Relaxed structures: InAs

In InAs, one In atom in 16 was replaced by Na, Zr or Re. All runs used one cell of 32 atoms, in which the atoms and the lattice relaxed.

Na substituting for In in InAs (Fm-3m), 1 in 16, relaxed in PBEsol:
{"group": "Im-3m", "cell": {"a": 11.324}, "sites": [["As", "8c", 0.25, 0.25, 0.25], ["As", "12d", 0, 0.25, 0.5], ["As", "12e", 0, 0, 0.2636], ["In", "6b", 0, 0, 0.5], ["In", "24h", 0, 0.2495, 0.2495], ["Na", "2a", 0, 0, 0]]}

Na substituting for In in InAs (Fm-3m), 1 in 16, relaxed in r2SCAN:
{"group": "Im-3m", "cell": {"a": 11.385}, "sites": [["As", "8c", 0.25, 0.25, 0.25], ["As", "12d", 0, 0.25, 0.5], ["As", "12e", 0, 0, 0.2633], ["In", "6b", 0, 0, 0.5], ["In", "24h", 0, 0.2495, 0.2495], ["Na", "2a", 0, 0, 0]]}

Zr substituting for In in InAs (Fm-3m), 1 in 16, relaxed in PBEsol:
32
Lattice="-5.6504 5.6504 -5.6447 -5.6449 -5.649 -5.6488 -5.6546 5.6546 5.6529" pbc="T T T"
In -11.288 2.817 -8.467
In -8.473 2.809 -5.654
As -8.496 -0.006 -5.644
In -5.672 0.09 -5.627
As -11.302 2.843 -5.644
As -14.298 5.645 -5.643
As -8.509 5.643 -5.646
In -11.398 5.669 -5.623
In -8.463 -0.016 -2.829
As -5.65 -0.008 -2.804
In -11.289 2.818 -2.829
As -8.466 2.808 -2.828
In -5.64 2.806 -2.823
In -14.114 5.637 -2.818
As -11.3 5.647 -2.8
In -8.474 5.634 -2.819
As -5.648 5.64 -2.808
As -14.116 8.463 -2.823
In -11.292 8.46 -2.825
As -8.472 8.464 -2.821
In -8.467 2.82 -0.005
As -5.652 2.842 0.005
In -2.828 2.819 -0.006
As -11.301 2.855 0.003
As -8.501 5.649 0.005
In -8.472 8.463 -0.003
As -11.303 8.645 0.006
Zr -0.152 0.144 0.124
In -5.677 5.669 0.085
In -8.475 5.636 2.82
As -8.471 8.463 2.819
As -5.649 5.64 2.984

Re substituting for In in InAs (Fm-3m), 1 in 16, relaxed in PBEsol:
32
Lattice="-5.6405 5.6405 -5.6978 -5.6984 -5.642 -5.6414 -5.5841 5.5841 5.5849" pbc="T T T"
As -8.32 5.473 -5.861
In -8.469 2.669 -5.784
As -11.363 2.868 -5.751
As -8.574 -0.057 -5.625
In -5.746 -0.05 -5.602
As -5.696 3.394 -5.65
In -11.204 2.764 -3.025
As -8.386 2.829 -2.961
As -5.486 5.478 -3.029
In -8.359 5.581 -2.989
In -5.647 -2.931 -2.933
In -5.562 2.674 -2.877
In -13.964 5.497 -2.934
In -8.539 -0.077 -2.81
As -5.725 -0.052 -2.774
As -11.238 5.659 -2.83
As -11.123 2.614 -0.22
In -2.712 2.704 -0.059
In -8.319 2.763 -0.142
As -8.517 5.657 -0.11
In -5.689 5.681 -0.108
In -8.48 8.472 -0.132
As -9.044 -0.01 -0.009
In -5.6 0.04 0.039
As -5.593 2.868 0.016
Re -0.334 0.326 0.322
In -8.414 5.498 2.616
As -8.479 2.679 2.68
As -2.704 2.696 2.696
In -5.572 2.833 2.832
As -8.327 8.319 2.774
As -5.641 5.633 3.337

Re substituting for In in InAs (Fm-3m), 1 in 16, relaxed in r2SCAN:
32
Lattice="-5.6836 5.6836 -5.6977 -5.6972 -5.6822 -5.6828 -5.6686 5.6686 5.6679" pbc="T T T"
In -5.736 -0.098 -5.653
In -8.489 2.741 -5.748
As -11.448 2.89 -5.702
As -8.594 -0.002 -5.625
As -5.573 5.565 -3.068
In -11.323 2.784 -2.958
In -5.675 -2.867 -2.867
As -2.951 -2.892 -2.893
In -5.64 2.74 -2.9
As -8.481 2.929 -2.908
In -14.114 5.619 -2.915
In -8.507 5.653 -2.882
In -8.571 -0.05 -2.817
As -5.764 -0.003 -2.795
As -2.798 2.79 -2.755
As -11.37 5.742 -2.809
As -2.641 -0.117 -0.118
As -11.256 2.619 -0.133
In -8.431 2.784 -0.066
In -5.722 5.714 -0.114
In -8.558 8.551 -0.065
As -9.014 -0.017 -0.019
In -5.592 0.031 0.03
In -2.824 2.816 -0.031
As -8.58 5.743 -0.019
As -11.357 8.992 -0.034
As -5.688 2.889 0.058
Re -0.265 0.257 0.254
As -2.708 2.7 2.699
In -8.474 5.618 2.725
In -5.64 2.866 2.866
As -5.673 5.665 3.308
